Trigonal PtAg4 from first principles

PtAg4 was derived from PtAu4 (R-3m; itself made from Au by substitution) by replacing Au by Ag.

Method
PBEsol: plane-wave DFT (VASP), gave the structure
PET-OMat-S: machine-learned potential, relaxed for itself

Computing times, on virtual CPUs of a shared server
Method | k-points | One run
PBEsol (VASP) | 15×15×15 | 2.2 min on 2 CPUs
LAK (VASP) | 15×15×15 | 4.7 min on 6 CPUs
PET-OMat-S | n/a | under 1 s on 1 CPU
One run is the wall time to compute the 5-atom cell from scratch, at fixed geometry with those k-points, plus any analysis of its bands, orbitals and charges, which differs between methods.

The density of states is a broadened average over interpolated bands, and can be 20% or more from the value at the Fermi level itself.

Structure
data_PtAg4
_symmetry_space_group_name_H-M 'R-3m'
_symmetry_Int_Tables_number 166
_cell_length_a 2.816
_cell_length_b 2.816
_cell_length_c 35.229
_cell_angle_alpha 90
_cell_angle_beta 90
_cell_angle_gamma 120
loop_
_atom_site_label
_atom_site_fract_x
_atom_site_fract_y
_atom_site_fract_z
Pt1 0 0 0.5
Ag1 0 0 0.2995
Ag2 0 0 0.1008

Properties
Property | PBEsol | PET-OMat-S
Formation energy (eV/atom) | −0.020 | −0.024
Volume per atom (Å³) | 16.13 | 17.12
Bulk modulus (GPa) | n/a | 112
Density of states within 0.4 eV of E_F (states/eV per atom) | 0.32 | n/a

It has no band gap in PBEsol.

Stability
At 0 K, PET-OMat-S finds no imaginary vibration in a supercell of 80 atoms.